Relaxed structures: PdCu

In PdCu, a fraction x of the Pd atoms was replaced by Hg. Every composition used one cell of 6 atoms with 3 of these sites, and the atoms and the lattice relaxed.

PdCu (R-3m), relaxed in TM (VASP):
{"group": "R-3m", "cell": {"a": 4.193, "c": 5.138}, "sites": [["Cu", "3a", 0, 0, 0], ["Pd", "3b", 0, 0, 0.5]]}

HgPd2Cu3 (P-3m1), unstable to distortion according to a learned potential, relaxed in PBEsol (our DFT code):
{"group": "P-3m1", "cell": {"a": 4.262, "c": 5.243}, "sites": [["Cu", "1a", 0, 0, 0], ["Cu", "2d", "1/3", "2/3", 0.68], ["Hg", "1b", 0, 0, 0.5], ["Pd", "2d", "1/3", "2/3", 0.1689]]}

HgPd2Cu3 (P-3m1), unstable to distortion according to a learned potential, relaxed in TM (VASP):
{"group": "P-3m1", "cell": {"a": 4.272, "c": 5.249}, "sites": [["Cu", "1a", 0, 0, 0], ["Cu", "2d", "1/3", "2/3", 0.6781], ["Hg", "1b", 0, 0, 0.5], ["Pd", "2d", "1/3", "2/3", 0.1681]]}

HgPd2Cu3 (P-3m1), unstable to distortion according to a learned potential, relaxed in HSE06 (our DFT code):
{"group": "P-3m1", "cell": {"a": 4.33, "c": 5.295}, "sites": [["Cu", "1a", 0, 0, 0], ["Cu", "2d", "1/3", "2/3", 0.686], ["Hg", "1b", 0, 0, 0.5], ["Pd", "2d", "1/3", "2/3", 0.1767]]}

Hg2PdCu3 (P-3m1), relaxed in PBEsol (our DFT code):
{"group": "P-3m1", "cell": {"a": 4.353, "c": 5.367}, "sites": [["Cu", "1a", 0, 0, 0], ["Cu", "2d", "1/3", "2/3", 0.676], ["Hg", "2d", "1/3", "2/3", 0.188], ["Pd", "1b", 0, 0, 0.5]]}

Hg2PdCu3 (P-3m1), relaxed in HSE06 (our DFT code):
{"group": "P-3m1", "cell": {"a": 4.419, "c": 5.442}, "sites": [["Cu", "1a", 0, 0, 0], ["Cu", "2d", "1/3", "2/3", 0.6732], ["Hg", "2d", "1/3", "2/3", 0.1863], ["Pd", "1b", 0, 0, 0.5]]}

HgCu (R-3m), relaxed in r2SCAN (our DFT code):
{"group": "R-3m", "cell": {"a": 4.503, "c": 5.517}, "sites": [["Cu", "3a", 0, 0, 0], ["Hg", "3b", 0, 0, 0.5]]}

HgCu (R-3m), relaxed in PBEsol (our DFT code):
{"group": "R-3m", "cell": {"a": 4.462, "c": 5.472}, "sites": [["Cu", "3a", 0, 0, 0], ["Hg", "3b", 0, 0, 0.5]]}

HgCu (R-3m), relaxed in HSE06 (our DFT code):
{"group": "R-3m", "cell": {"a": 4.539, "c": 5.549}, "sites": [["Cu", "3a", 0, 0, 0], ["Hg", "3b", 0, 0, 0.5]]}
